Relaxed structures: C26H18Se2

Hydrostatic pressure was applied to C26H18Se2. The atoms and the lattice relaxed at each pressure.

C26H18Se2 (P-1), at 0.5 GPa, relaxed in r2SCAN+D3(BJ) (our DFT code):
{"group": "P-1", "cell": {"a": 9.778, "b": 10.203, "c": 10.882, "alpha": 109.21, "beta": 111.64, "gamma": 96.42}, "sites": [["C", "2i", 0.0117, 0.5964, 0.7366], ["C", "2i", 0.0188, 0.5507, 0.3423], ["C", "2i", 0.0555, 0.2457, 0.5255], ["C", "2i", 0.0698, 0.2922, 0.9297], ["C", "2i", 0.0737, 0.1738, 0.966], ["C", "2i", 0.0787, 0.8456, 0.5083], ["C", "2i", 0.09, 0.3968, 0.6079], ["C", "2i", 0.1429, 0.694, 0.7659], ["C", "2i", 0.1564, 0.6493, 0.3791], ["C", "2i", 0.1701, 0.8444, 0.8403], ["C", "2i", 0.1856, 0.7922, 0.4608], ["C", "2i", 0.1886, 0.4172, 0.0145], ["C", "2i", 0.1955, 0.1805, 0.0877], ["C", "2i", 0.2224, 0.4941, 0.6398], ["C", "2i", 0.2516, 0.6413, 0.7156], ["C", "2i", 0.2969, 0.9387, 0.8644], ["C", "2i", 0.3111, 0.4248, 0.1361], ["C", "2i", 0.3145, 0.3059, 0.1724], ["C", "2i", 0.3564, 0.2478, 0.758], ["C", "2i", 0.358, 0.1952, 0.6231], ["C", "2i", 0.3818, 0.7442, 0.7416], ["C", "2i", 0.3868, 0.7716, 0.132], ["C", "2i", 0.3871, 0.8271, 0.2672], ["C", "2i", 0.403, 0.8882, 0.8137], ["C", "2i", 0.4851, 0.2662, 0.88], ["C", "2i", 0.4865, 0.1576, 0.6106], ["H", "2i", 0.0181, 0.9241, 0.1016], ["H", "2i", 0.0244, 0.7132, 0.1653], ["H", "2i", 0.0708, 0.3638, 0.2272], ["H", "2i", 0.0866, 0.8818, 0.8761], ["H", "2i", 0.1046, 0.9592, 0.5729], ["H", "2i", 0.186, 0.5091, 0.9856], ["H", "2i", 0.2007, 0.0889, 0.1168], ["H", "2i", 0.2379, 0.6084, 0.3419], ["H", "2i", 0.2568, 0.2754, 0.769], ["H", "2i", 0.2877, 0.7583, 0.0371], ["H", "2i", 0.2881, 0.8577, 0.2776], ["H", "2i", 0.2914, 0.8677, 0.492], ["H", "2i", 0.303, 0.4553, 0.6004], ["H", "2i", 0.3163, 0.0533, 0.9194], ["H", "2i", 0.4037, 0.5222, 0.202], ["H", "2i", 0.4844, 0.3098, 0.985], ["H", "2i", 0.4871, 0.1178, 0.5055], ["H", "2i", 0.4992, 0.9654, 0.8287], ["Se", "2i", 0.1892, 0.1681, 0.448], ["Se", "2i", 0.4807, 0.3154, 0.3427]]}

C26H18Se2 (P-1), at 0.5 GPa, relaxed in rVV10 (VASP):
{"group": "P-1", "cell": {"a": 9.805, "b": 10.215, "c": 10.816, "alpha": 109.41, "beta": 111.35, "gamma": 96.68}, "sites": [["C", "2i", 0.0107, 0.5977, 0.7379], ["C", "2i", 0.0205, 0.5508, 0.3421], ["C", "2i", 0.0536, 0.2438, 0.5242], ["C", "2i", 0.0667, 0.2912, 0.9263], ["C", "2i", 0.07, 0.1725, 0.9635], ["C", "2i", 0.0811, 0.8483, 0.5098], ["C", "2i", 0.0888, 0.3959, 0.6078], ["C", "2i", 0.1426, 0.696, 0.7672], ["C", "2i", 0.1587, 0.6502, 0.379], ["C", "2i", 0.1706, 0.8477, 0.8423], ["C", "2i", 0.1861, 0.4175, 0.0119], ["C", "2i", 0.1883, 0.7944, 0.4617], ["C", "2i", 0.1922, 0.18, 0.0865], ["C", "2i", 0.2219, 0.4939, 0.6398], ["C", "2i", 0.2519, 0.6426, 0.7167], ["C", "2i", 0.2982, 0.9425, 0.8661], ["C", "2i", 0.3091, 0.4257, 0.1349], ["C", "2i", 0.3118, 0.3065, 0.1719], ["C", "2i", 0.3569, 0.2489, 0.7599], ["C", "2i", 0.3588, 0.1945, 0.6233], ["C", "2i", 0.3827, 0.7459, 0.7425], ["C", "2i", 0.3854, 0.826, 0.2651], ["C", "2i", 0.3855, 0.769, 0.1284], ["C", "2i", 0.4045, 0.8911, 0.8148], ["C", "2i", 0.4858, 0.2687, 0.8838], ["C", "2i", 0.4881, 0.1575, 0.6109], ["H", "2i", 0.0222, 0.9264, 0.105], ["H", "2i", 0.0279, 0.7149, 0.1696], ["H", "2i", 0.072, 0.3619, 0.2254], ["H", "2i", 0.0871, 0.886, 0.8787], ["H", "2i", 0.1076, 0.9629, 0.5753], ["H", "2i", 0.1837, 0.5098, 0.9827], ["H", "2i", 0.1968, 0.088, 0.116], ["H", "2i", 0.2404, 0.6088, 0.3412], ["H", "2i", 0.2568, 0.2762, 0.7711], ["H", "2i", 0.2857, 0.8563, 0.2753], ["H", "2i", 0.2861, 0.7546, 0.0322], ["H", "2i", 0.2945, 0.8705, 0.493], ["H", "2i", 0.3026, 0.4546, 0.5997], ["H", "2i", 0.318, 0.058, 0.9216], ["H", "2i", 0.4022, 0.524, 0.2012], ["H", "2i", 0.4848, 0.3134, 0.99], ["H", "2i", 0.4893, 0.1173, 0.5047], ["H", "2i", 0.4989, 0.0312, 0.1706], ["Se", "2i", 0.1885, 0.1654, 0.4435], ["Se", "2i", 0.4796, 0.3164, 0.3458]]}

C26H18Se2 (P-1), at 0.5 GPa, relaxed in HSE06+D3(BJ) (our DFT code):
{"group": "P-1", "cell": {"a": 9.763, "b": 10.218, "c": 10.903, "alpha": 109.22, "beta": 111.7, "gamma": 96.44}, "sites": [["C", "2i", 0.0121, 0.596, 0.7369], ["C", "2i", 0.0183, 0.5505, 0.342], ["C", "2i", 0.0559, 0.2467, 0.5265], ["C", "2i", 0.0708, 0.2928, 0.9311], ["C", "2i", 0.0746, 0.1748, 0.9672], ["C", "2i", 0.0777, 0.8442, 0.5064], ["C", "2i", 0.0902, 0.3974, 0.6087], ["C", "2i", 0.1429, 0.6933, 0.7656], ["C", "2i", 0.1557, 0.649, 0.3781], ["C", "2i", 0.1701, 0.8434, 0.8399], ["C", "2i", 0.1848, 0.7912, 0.4592], ["C", "2i", 0.1894, 0.4175, 0.016], ["C", "2i", 0.1964, 0.1817, 0.0884], ["C", "2i", 0.222, 0.4946, 0.6396], ["C", "2i", 0.2513, 0.6412, 0.7155], ["C", "2i", 0.2964, 0.9375, 0.8637], ["C", "2i", 0.3119, 0.425, 0.1371], ["C", "2i", 0.3155, 0.3065, 0.1731], ["C", "2i", 0.3563, 0.2482, 0.7577], ["C", "2i", 0.3573, 0.1954, 0.6232], ["C", "2i", 0.3815, 0.744, 0.7414], ["C", "2i", 0.3877, 0.7726, 0.1329], ["C", "2i", 0.3884, 0.828, 0.2675], ["C", "2i", 0.4023, 0.8872, 0.8129], ["C", "2i", 0.4845, 0.2656, 0.8792], ["C", "2i", 0.4856, 0.1577, 0.6109], ["H", "2i", 0.0172, 0.923, 0.1006], ["H", "2i", 0.0237, 0.7126, 0.1637], ["H", "2i", 0.0703, 0.3644, 0.2266], ["H", "2i", 0.0866, 0.8807, 0.8759], ["H", "2i", 0.1037, 0.9577, 0.5706], ["H", "2i", 0.1868, 0.5094, 0.9875], ["H", "2i", 0.2013, 0.0902, 0.1174], ["H", "2i", 0.2372, 0.6081, 0.341], ["H", "2i", 0.2568, 0.2764, 0.7688], ["H", "2i", 0.2886, 0.7597, 0.0381], ["H", "2i", 0.2894, 0.8589, 0.2779], ["H", "2i", 0.2906, 0.8665, 0.4902], ["H", "2i", 0.3024, 0.4558, 0.5999], ["H", "2i", 0.3157, 0.0518, 0.9187], ["H", "2i", 0.4046, 0.5224, 0.203], ["H", "2i", 0.484, 0.3092, 0.9839], ["H", "2i", 0.4863, 0.1181, 0.5061], ["H", "2i", 0.4985, 0.9646, 0.8279], ["Se", "2i", 0.189, 0.1698, 0.4491], ["Se", "2i", 0.4815, 0.3151, 0.3422]]}

C26H18Se2 (P-1), at 0.5 GPa, relaxed in LDA (CP2K):
{"group": "P-1", "cell": {"a": 9.608, "b": 9.997, "c": 10.56, "alpha": 107.79, "beta": 111.06, "gamma": 97.65}, "sites": [["C", "2i", 0.002, 0.593, 0.7398], ["C", "2i", 0.0301, 0.5548, 0.3426], ["C", "2i", 0.0446, 0.2444, 0.5201], ["C", "2i", 0.0739, 0.2943, 0.9293], ["C", "2i", 0.0765, 0.1727, 0.9662], ["C", "2i", 0.0789, 0.3957, 0.6039], ["C", "2i", 0.09, 0.8512, 0.5116], ["C", "2i", 0.1349, 0.6939, 0.7681], ["C", "2i", 0.1643, 0.845, 0.8456], ["C", "2i", 0.1682, 0.657, 0.3772], ["C", "2i", 0.1945, 0.4211, 0.0157], ["C", "2i", 0.1973, 0.8008, 0.4605], ["C", "2i", 0.1987, 0.1781, 0.0897], ["C", "2i", 0.2128, 0.496, 0.6348], ["C", "2i", 0.2439, 0.6437, 0.7144], ["C", "2i", 0.2939, 0.9421, 0.8696], ["C", "2i", 0.3175, 0.4271, 0.1393], ["C", "2i", 0.3195, 0.305, 0.176], ["C", "2i", 0.3451, 0.2518, 0.7557], ["C", "2i", 0.3491, 0.1966, 0.6197], ["C", "2i", 0.3767, 0.7488, 0.7409], ["C", "2i", 0.3956, 0.8283, 0.2639], ["C", "2i", 0.3978, 0.7705, 0.1277], ["C", "2i", 0.4008, 0.8937, 0.8167], ["C", "2i", 0.4723, 0.2694, 0.8814], ["C", "2i", 0.479, 0.156, 0.6098], ["H", "2i", 0.0171, 0.928, 0.1037], ["H", "2i", 0.0219, 0.7097, 0.1683], ["H", "2i", 0.0795, 0.8815, 0.8844], ["H", "2i", 0.0813, 0.3688, 0.2198], ["H", "2i", 0.1156, 0.9669, 0.5773], ["H", "2i", 0.193, 0.5167, 0.9862], ["H", "2i", 0.2034, 0.0829, 0.1196], ["H", "2i", 0.2434, 0.2826, 0.7647], ["H", "2i", 0.2507, 0.6185, 0.3358], ["H", "2i", 0.294, 0.8604, 0.2725], ["H", "2i", 0.2947, 0.4587, 0.5921], ["H", "2i", 0.2987, 0.7575, 0.0285], ["H", "2i", 0.3047, 0.8803, 0.4902], ["H", "2i", 0.3151, 0.0588, 0.9277], ["H", "2i", 0.4129, 0.527, 0.2062], ["H", "2i", 0.4693, 0.3154, 0.9882], ["H", "2i", 0.4818, 0.1144, 0.5025], ["H", "2i", 0.4996, 0.0258, 0.1675], ["Se", "2i", 0.1821, 0.1727, 0.4402], ["Se", "2i", 0.4861, 0.3101, 0.3483]]}

C26H18Se2 (P-1), at 1 GPa, relaxed in r2SCAN+D3(BJ) (our DFT code):
{"group": "P-1", "cell": {"a": 9.706, "b": 10.115, "c": 10.689, "alpha": 108.91, "beta": 111.39, "gamma": 96.85}, "sites": [["C", "2i", 0.0073, 0.5971, 0.7363], ["C", "2i", 0.0227, 0.5512, 0.3425], ["C", "2i", 0.0533, 0.2446, 0.5255], ["C", "2i", 0.0652, 0.2956, 0.9301], ["C", "2i", 0.0695, 0.1742, 0.964], ["C", "2i", 0.0818, 0.8481, 0.5088], ["C", "2i", 0.0876, 0.3966, 0.6082], ["C", "2i", 0.1397, 0.6959, 0.766], ["C", "2i", 0.1616, 0.6511, 0.3801], ["C", "2i", 0.1667, 0.8474, 0.8402], ["C", "2i", 0.1855, 0.4213, 0.0165], ["C", "2i", 0.1902, 0.7951, 0.4617], ["C", "2i", 0.1931, 0.1791, 0.0854], ["C", "2i", 0.2212, 0.4951, 0.6405], ["C", "2i", 0.2503, 0.6433, 0.7168], ["C", "2i", 0.2953, 0.9427, 0.8655], ["C", "2i", 0.3098, 0.4268, 0.1377], ["C", "2i", 0.3133, 0.3051, 0.1719], ["C", "2i", 0.3575, 0.2535, 0.7623], ["C", "2i", 0.3576, 0.1964, 0.6248], ["C", "2i", 0.382, 0.7473, 0.7436], ["C", "2i", 0.3856, 0.769, 0.1269], ["C", "2i", 0.3877, 0.829, 0.2645], ["C", "2i", 0.4033, 0.8922, 0.8158], ["C", "2i", 0.4854, 0.1555, 0.6117], ["C", "2i", 0.4872, 0.2726, 0.886], ["H", "2i", 0.0233, 0.9242, 0.1052], ["H", "2i", 0.0307, 0.7079, 0.1642], ["H", "2i", 0.0766, 0.3633, 0.2284], ["H", "2i", 0.0815, 0.8848, 0.8748], ["H", "2i", 0.1075, 0.9625, 0.5741], ["H", "2i", 0.1823, 0.5154, 0.9892], ["H", "2i", 0.1986, 0.0853, 0.113], ["H", "2i", 0.2445, 0.6104, 0.3434], ["H", "2i", 0.2585, 0.284, 0.7739], ["H", "2i", 0.286, 0.7552, 0.0306], ["H", "2i", 0.2894, 0.863, 0.2752], ["H", "2i", 0.2968, 0.8715, 0.4934], ["H", "2i", 0.3028, 0.4564, 0.601], ["H", "2i", 0.3146, 0.0582, 0.9203], ["H", "2i", 0.4036, 0.5247, 0.205], ["H", "2i", 0.4847, 0.1125, 0.5046], ["H", "2i", 0.4878, 0.3201, 0.9928], ["H", "2i", 0.4992, 0.0297, 0.1686], ["Se", "2i", 0.1882, 0.1683, 0.4467], ["Se", "2i", 0.4803, 0.3119, 0.3428]]}

C26H18Se2 (P-1), at 1 GPa, relaxed in rVV10 (our DFT code):
{"group": "P-1", "cell": {"a": 9.768, "b": 10.171, "c": 10.68, "alpha": 109.19, "beta": 111.06, "gamma": 97.07}, "sites": [["C", "2i", 0.0073, 0.5974, 0.7367], ["C", "2i", 0.0234, 0.5516, 0.3428], ["C", "2i", 0.0521, 0.2429, 0.5243], ["C", "2i", 0.063, 0.2944, 0.9277], ["C", "2i", 0.0672, 0.1735, 0.9624], ["C", "2i", 0.0831, 0.85, 0.5101], ["C", "2i", 0.087, 0.3955, 0.6079], ["C", "2i", 0.1401, 0.6963, 0.7667], ["C", "2i", 0.1624, 0.6518, 0.3804], ["C", "2i", 0.1676, 0.8486, 0.8411], ["C", "2i", 0.1834, 0.4208, 0.0138], ["C", "2i", 0.1907, 0.1795, 0.0845], ["C", "2i", 0.1914, 0.7965, 0.4626], ["C", "2i", 0.221, 0.4941, 0.6404], ["C", "2i", 0.2508, 0.643, 0.7173], ["C", "2i", 0.2966, 0.9438, 0.8664], ["C", "2i", 0.3078, 0.4273, 0.1356], ["C", "2i", 0.311, 0.3063, 0.171], ["C", "2i", 0.3567, 0.2538, 0.7627], ["C", "2i", 0.3577, 0.1958, 0.6245], ["C", "2i", 0.3828, 0.747, 0.7441], ["C", "2i", 0.387, 0.7673, 0.1247], ["C", "2i", 0.3879, 0.8279, 0.263], ["C", "2i", 0.4046, 0.8926, 0.8165], ["C", "2i", 0.4857, 0.2742, 0.8877], ["C", "2i", 0.4859, 0.1556, 0.6119], ["H", "2i", 0.0257, 0.9256, 0.1069], ["H", "2i", 0.0332, 0.7101, 0.167], ["H", "2i", 0.0768, 0.3624, 0.228], ["H", "2i", 0.0824, 0.8867, 0.8757], ["H", "2i", 0.1093, 0.965, 0.5759], ["H", "2i", 0.1804, 0.5147, 0.986], ["H", "2i", 0.1957, 0.086, 0.1128], ["H", "2i", 0.2452, 0.6106, 0.3434], ["H", "2i", 0.2575, 0.2839, 0.7742], ["H", "2i", 0.2878, 0.7528, 0.0275], ["H", "2i", 0.2894, 0.8617, 0.2734], ["H", "2i", 0.2982, 0.8731, 0.4945], ["H", "2i", 0.3024, 0.455, 0.6004], ["H", "2i", 0.3162, 0.0599, 0.9214], ["H", "2i", 0.4018, 0.5257, 0.2025], ["H", "2i", 0.4857, 0.3225, 0.9953], ["H", "2i", 0.4862, 0.1124, 0.5042], ["H", "2i", 0.4975, 0.0292, 0.1677], ["Se", "2i", 0.1877, 0.1654, 0.4432], ["Se", "2i", 0.4792, 0.3149, 0.3449]]}

C26H18Se2 (P-1), at 1 GPa, relaxed in HSE06+D3(BJ) (our DFT code):
{"group": "P-1", "cell": {"a": 9.691, "b": 10.129, "c": 10.706, "alpha": 108.98, "beta": 111.47, "gamma": 96.82}, "sites": [["C", "2i", 0.0085, 0.5971, 0.7365], ["C", "2i", 0.0215, 0.5506, 0.3422], ["C", "2i", 0.0543, 0.2456, 0.5263], ["C", "2i", 0.0665, 0.2953, 0.9309], ["C", "2i", 0.0707, 0.1747, 0.9649], ["C", "2i", 0.0803, 0.8467, 0.5073], ["C", "2i", 0.0885, 0.3974, 0.6088], ["C", "2i", 0.1405, 0.6955, 0.7658], ["C", "2i", 0.1601, 0.6505, 0.379], ["C", "2i", 0.1674, 0.8468, 0.8399], ["C", "2i", 0.1862, 0.4209, 0.0175], ["C", "2i", 0.1887, 0.7938, 0.4601], ["C", "2i", 0.1939, 0.1799, 0.0864], ["C", "2i", 0.2216, 0.4956, 0.6404], ["C", "2i", 0.2506, 0.6434, 0.7164], ["C", "2i", 0.2952, 0.9418, 0.8645], ["C", "2i", 0.3103, 0.4266, 0.1387], ["C", "2i", 0.314, 0.3057, 0.1731], ["C", "2i", 0.3574, 0.1963, 0.6246], ["C", "2i", 0.3577, 0.253, 0.7617], ["C", "2i", 0.382, 0.7472, 0.7426], ["C", "2i", 0.3858, 0.7699, 0.1279], ["C", "2i", 0.388, 0.8293, 0.265], ["C", "2i", 0.4029, 0.8915, 0.8143], ["C", "2i", 0.4852, 0.1558, 0.6116], ["C", "2i", 0.4871, 0.2715, 0.8849], ["H", "2i", 0.022, 0.9238, 0.1046], ["H", "2i", 0.0294, 0.7086, 0.1637], ["H", "2i", 0.0752, 0.3634, 0.2277], ["H", "2i", 0.0825, 0.8841, 0.8749], ["H", "2i", 0.106, 0.961, 0.5722], ["H", "2i", 0.1831, 0.5147, 0.9904], ["H", "2i", 0.1992, 0.0864, 0.114], ["H", "2i", 0.243, 0.6099, 0.3424], ["H", "2i", 0.2586, 0.2834, 0.7734], ["H", "2i", 0.286, 0.7564, 0.0317], ["H", "2i", 0.2895, 0.8629, 0.2759], ["H", "2i", 0.2953, 0.8702, 0.4917], ["H", "2i", 0.3031, 0.4569, 0.6007], ["H", "2i", 0.3144, 0.0571, 0.9192], ["H", "2i", 0.404, 0.5247, 0.206], ["H", "2i", 0.4847, 0.1135, 0.5047], ["H", "2i", 0.4879, 0.3184, 0.9917], ["H", "2i", 0.4999, 0.0304, 0.1705], ["Se", "2i", 0.1885, 0.1693, 0.4475], ["Se", "2i", 0.4807, 0.3122, 0.3432]]}

C26H18Se2 (P-1), at 1 GPa, relaxed in LDA (CP2K):
{"group": "P-1", "cell": {"a": 9.559, "b": 9.926, "c": 10.436, "alpha": 108.1, "beta": 110.98, "gamma": 97.62}, "sites": [["C", "2i", 0.0021, 0.594, 0.7401], ["C", "2i", 0.0301, 0.5554, 0.343], ["C", "2i", 0.0448, 0.2415, 0.518], ["C", "2i", 0.0719, 0.2958, 0.929], ["C", "2i", 0.0747, 0.1726, 0.9645], ["C", "2i", 0.0793, 0.3942, 0.6028], ["C", "2i", 0.09, 0.855, 0.5137], ["C", "2i", 0.1355, 0.6955, 0.7683], ["C", "2i", 0.1651, 0.8482, 0.8464], ["C", "2i", 0.1686, 0.6585, 0.3776], ["C", "2i", 0.1925, 0.4239, 0.0177], ["C", "2i", 0.1974, 0.1777, 0.0893], ["C", "2i", 0.1977, 0.8038, 0.4617], ["C", "2i", 0.2137, 0.4951, 0.6336], ["C", "2i", 0.2449, 0.6443, 0.714], ["C", "2i", 0.2955, 0.9456, 0.8708], ["C", "2i", 0.3161, 0.4298, 0.1424], ["C", "2i", 0.3182, 0.3061, 0.1779], ["C", "2i", 0.346, 0.2535, 0.7571], ["C", "2i", 0.3506, 0.1962, 0.6196], ["C", "2i", 0.3782, 0.75, 0.7403], ["C", "2i", 0.3928, 0.8274, 0.2613], ["C", "2i", 0.3956, 0.7674, 0.1236], ["C", "2i", 0.4027, 0.8963, 0.8169], ["C", "2i", 0.4738, 0.273, 0.885], ["C", "2i", 0.4813, 0.1554, 0.6104], ["H", "2i", 0.019, 0.9292, 0.1078], ["H", "2i", 0.0243, 0.7081, 0.1696], ["H", "2i", 0.08, 0.8852, 0.8858], ["H", "2i", 0.0815, 0.3671, 0.2191], ["H", "2i", 0.1159, 0.9718, 0.5803], ["H", "2i", 0.1908, 0.5209, 0.9891], ["H", "2i", 0.2024, 0.0812, 0.1181], ["H", "2i", 0.2434, 0.2842, 0.7656], ["H", "2i", 0.2514, 0.6194, 0.3355], ["H", "2i", 0.2906, 0.8603, 0.2694], ["H", "2i", 0.2957, 0.4572, 0.59], ["H", "2i", 0.2963, 0.7533, 0.0228], ["H", "2i", 0.3052, 0.8842, 0.4913], ["H", "2i", 0.3171, 0.0636, 0.9295], ["H", "2i", 0.4118, 0.5307, 0.2115], ["H", "2i", 0.4705, 0.3207, 0.993], ["H", "2i", 0.4843, 0.1124, 0.5018], ["H", "2i", 0.4973, 0.0228, 0.1675], ["Se", "2i", 0.1832, 0.1697, 0.4371], ["Se", "2i", 0.4855, 0.311, 0.3517]]}

C26H18Se2 (P-1), at 2 GPa, relaxed in r2SCAN+D3(BJ) (our DFT code):
{"group": "P-1", "cell": {"a": 9.636, "b": 9.99, "c": 10.366, "alpha": 108.98, "beta": 110.67, "gamma": 97.29}, "sites": [["C", "2i", 0.0041, 0.598, 0.7347], ["C", "2i", 0.0254, 0.5525, 0.3444], ["C", "2i", 0.0531, 0.2399, 0.5238], ["C", "2i", 0.0591, 0.2973, 0.9285], ["C", "2i", 0.0649, 0.1738, 0.9617], ["C", "2i", 0.0834, 0.8542, 0.5123], ["C", "2i", 0.0874, 0.3939, 0.6082], ["C", "2i", 0.1383, 0.6975, 0.7655], ["C", "2i", 0.1652, 0.8513, 0.8397], ["C", "2i", 0.1657, 0.6537, 0.3835], ["C", "2i", 0.1798, 0.4248, 0.0154], ["C", "2i", 0.1901, 0.1784, 0.0838], ["C", "2i", 0.1934, 0.8, 0.4655], ["C", "2i", 0.2227, 0.4932, 0.642], ["C", "2i", 0.2514, 0.6434, 0.7184], ["C", "2i", 0.296, 0.9473, 0.8667], ["C", "2i", 0.3062, 0.4301, 0.1371], ["C", "2i", 0.3106, 0.3066, 0.1713], ["C", "2i", 0.3584, 0.2571, 0.7666], ["C", "2i", 0.3587, 0.1965, 0.6252], ["C", "2i", 0.3847, 0.7651, 0.1203], ["C", "2i", 0.3847, 0.7481, 0.7457], ["C", "2i", 0.3864, 0.8285, 0.2616], ["C", "2i", 0.406, 0.8952, 0.8178], ["C", "2i", 0.4868, 0.1546, 0.6114], ["C", "2i", 0.4884, 0.2788, 0.8934], ["H", "2i", 0.0284, 0.926, 0.1084], ["H", "2i", 0.0387, 0.7061, 0.166], ["H", "2i", 0.0782, 0.89, 0.8726], ["H", "2i", 0.0819, 0.3614, 0.2319], ["H", "2i", 0.1092, 0.97, 0.5796], ["H", "2i", 0.1752, 0.5202, 0.988], ["H", "2i", 0.1971, 0.0834, 0.1116], ["H", "2i", 0.2503, 0.6123, 0.3478], ["H", "2i", 0.2591, 0.2883, 0.779], ["H", "2i", 0.2852, 0.7502, 0.0217], ["H", "2i", 0.2883, 0.8643, 0.2729], ["H", "2i", 0.301, 0.8776, 0.4988], ["H", "2i", 0.3061, 0.4537, 0.6033], ["H", "2i", 0.3154, 0.0645, 0.9212], ["H", "2i", 0.4005, 0.5294, 0.2049], ["H", "2i", 0.4859, 0.1095, 0.5011], ["H", "2i", 0.4894, 0.3296, 0.0034], ["H", "2i", 0.4954, 0.0262, 0.1666], ["Se", "2i", 0.1894, 0.1638, 0.4422], ["Se", "2i", 0.4784, 0.314, 0.3451]]}

C26H18Se2 (P-1), at 2 GPa, relaxed in rVV10 (our DFT code):
{"group": "P-1", "cell": {"a": 9.699, "b": 10.05, "c": 10.398, "alpha": 109.22, "beta": 110.45, "gamma": 97.44}, "sites": [["C", "2i", 0.0039, 0.5985, 0.7351], ["C", "2i", 0.0261, 0.5527, 0.3441], ["C", "2i", 0.0521, 0.239, 0.5233], ["C", "2i", 0.0577, 0.2959, 0.926], ["C", "2i", 0.0631, 0.1732, 0.9605], ["C", "2i", 0.0845, 0.8552, 0.513], ["C", "2i", 0.0866, 0.3934, 0.6081], ["C", "2i", 0.1386, 0.6982, 0.7667], ["C", "2i", 0.1662, 0.8526, 0.841], ["C", "2i", 0.1666, 0.6541, 0.3837], ["C", "2i", 0.1786, 0.4241, 0.0125], ["C", "2i", 0.1882, 0.1793, 0.0835], ["C", "2i", 0.1947, 0.8009, 0.4663], ["C", "2i", 0.2224, 0.4929, 0.6427], ["C", "2i", 0.2516, 0.6437, 0.7192], ["C", "2i", 0.297, 0.9485, 0.8676], ["C", "2i", 0.3048, 0.4306, 0.135], ["C", "2i", 0.3089, 0.3079, 0.1706], ["C", "2i", 0.3576, 0.2565, 0.7667], ["C", "2i", 0.359, 0.1957, 0.6251], ["C", "2i", 0.3851, 0.7482, 0.7465], ["C", "2i", 0.3855, 0.7639, 0.1189], ["C", "2i", 0.3862, 0.8275, 0.2605], ["C", "2i", 0.4069, 0.8958, 0.8186], ["C", "2i", 0.487, 0.279, 0.8944], ["C", "2i", 0.4876, 0.1552, 0.6117], ["H", "2i", 0.0305, 0.927, 0.1094], ["H", "2i", 0.04, 0.7083, 0.1689], ["H", "2i", 0.0793, 0.8918, 0.874], ["H", "2i", 0.0821, 0.3605, 0.2316], ["H", "2i", 0.1109, 0.9715, 0.5808], ["H", "2i", 0.1746, 0.5192, 0.9844], ["H", "2i", 0.1943, 0.0847, 0.1121], ["H", "2i", 0.2512, 0.6123, 0.3479], ["H", "2i", 0.2579, 0.287, 0.7789], ["H", "2i", 0.2863, 0.7484, 0.0198], ["H", "2i", 0.2874, 0.8623, 0.2714], ["H", "2i", 0.3026, 0.8786, 0.4997], ["H", "2i", 0.3058, 0.453, 0.6039], ["H", "2i", 0.3166, 0.0661, 0.9221], ["H", "2i", 0.3994, 0.5302, 0.2024], ["H", "2i", 0.4874, 0.3298, 0.0047], ["H", "2i", 0.488, 0.1106, 0.5013], ["H", "2i", 0.4944, 0.0256, 0.1663], ["Se", "2i", 0.1888, 0.1622, 0.4397], ["Se", "2i", 0.4777, 0.3167, 0.3466]]}

C26H18Se2 (P-1), at 2 GPa, relaxed in LDA (CP2K):
{"group": "P-1", "cell": {"a": 9.493, "b": 9.806, "c": 10.172, "alpha": 108.04, "beta": 110.5, "gamma": 97.89}, "sites": [["C", "2i", 0.0004, 0.4041, 0.2613], ["C", "2i", 0.032, 0.5556, 0.3444], ["C", "2i", 0.0455, 0.2383, 0.5174], ["C", "2i", 0.0637, 0.2976, 0.9268], ["C", "2i", 0.0688, 0.172, 0.9614], ["C", "2i", 0.0797, 0.3927, 0.6031], ["C", "2i", 0.0909, 0.8592, 0.5163], ["C", "2i", 0.1347, 0.6979, 0.7683], ["C", "2i", 0.1641, 0.8527, 0.8458], ["C", "2i", 0.1722, 0.6597, 0.3809], ["C", "2i", 0.1847, 0.4274, 0.016], ["C", "2i", 0.1936, 0.1769, 0.0867], ["C", "2i", 0.2005, 0.8069, 0.4653], ["C", "2i", 0.216, 0.4942, 0.6357], ["C", "2i", 0.2467, 0.6453, 0.716], ["C", "2i", 0.2966, 0.9506, 0.8717], ["C", "2i", 0.3109, 0.4328, 0.1408], ["C", "2i", 0.3144, 0.3071, 0.1763], ["C", "2i", 0.3495, 0.2583, 0.7625], ["C", "2i", 0.3531, 0.1971, 0.6214], ["C", "2i", 0.3816, 0.7514, 0.7429], ["C", "2i", 0.3901, 0.8279, 0.2585], ["C", "2i", 0.3917, 0.7639, 0.1173], ["C", "2i", 0.4059, 0.8997, 0.8192], ["C", "2i", 0.4786, 0.2797, 0.8927], ["C", "2i", 0.4834, 0.1542, 0.6111], ["H", "2i", 0.0251, 0.931, 0.1121], ["H", "2i", 0.0346, 0.7058, 0.1716], ["H", "2i", 0.077, 0.8909, 0.8835], ["H", "2i", 0.0861, 0.3641, 0.2224], ["H", "2i", 0.1168, 0.9773, 0.5845], ["H", "2i", 0.181, 0.5258, 0.9875], ["H", "2i", 0.2005, 0.0789, 0.1154], ["H", "2i", 0.2473, 0.2908, 0.7723], ["H", "2i", 0.2568, 0.6198, 0.3398], ["H", "2i", 0.2885, 0.8634, 0.2675], ["H", "2i", 0.2919, 0.7488, 0.0147], ["H", "2i", 0.2998, 0.4554, 0.5928], ["H", "2i", 0.3093, 0.8881, 0.4966], ["H", "2i", 0.3181, 0.0702, 0.9299], ["H", "2i", 0.4071, 0.5349, 0.2103], ["H", "2i", 0.477, 0.3314, 0.0038], ["H", "2i", 0.485, 0.1086, 0.4994], ["H", "2i", 0.4928, 0.019, 0.1649], ["Se", "2i", 0.1854, 0.1671, 0.4347], ["Se", "2i", 0.4825, 0.3121, 0.3525]]}
